Relaxed structures: BiSb5Te9

In a sheet of BiSb5Te9, every Te atom was replaced by S or Se. Each began in the structure of BiSb5Te9, and the atoms and the in-plane lattice relaxed within its symmetry.

A sheet of BiSb5S9, relaxed in PBE (VASP):
15
Lattice="3.943 0 0 -1.9715 10.2583 0 0 0 19.5948" pbc="T T F"
S 0 2.273 6.525
S 1.971 5.696 6.521
S 0 9.121 6.52
Sb 1.971 1.152 7.948
Sb 0 4.549 7.944
Sb 1.971 7.981 7.929
S 1.971 3.412 9.727
S 0 6.848 9.775
S 1.971 10.24 9.756
Sb 0 2.326 11.617
Sb 1.971 5.693 11.589
Bi 0 9.106 11.61
S 0 4.557 13.021
S 1.971 1.271 13.056
S 1.971 7.841 13.077

A sheet of BiSb5Se9, relaxed in PBE (VASP):
15
Lattice="4.0816 0 0 -2.0408 10.6214 0 0 0 19.9352" pbc="T T F"
Se 0 2.356 6.487
Se 2.041 5.901 6.499
Se 0 9.444 6.499
Sb 2.041 1.186 8.03
Sb 0 4.708 8.038
Sb 2.041 8.262 8.044
Se 0 0.001 9.919
Se 2.041 3.538 9.916
Se 0 7.075 9.933
Sb 0 2.396 11.843
Sb 2.041 5.894 11.831
Bi 0 9.433 11.866
Se 2.041 1.288 13.415
Se 0 4.719 13.378
Se 2.041 8.148 13.451
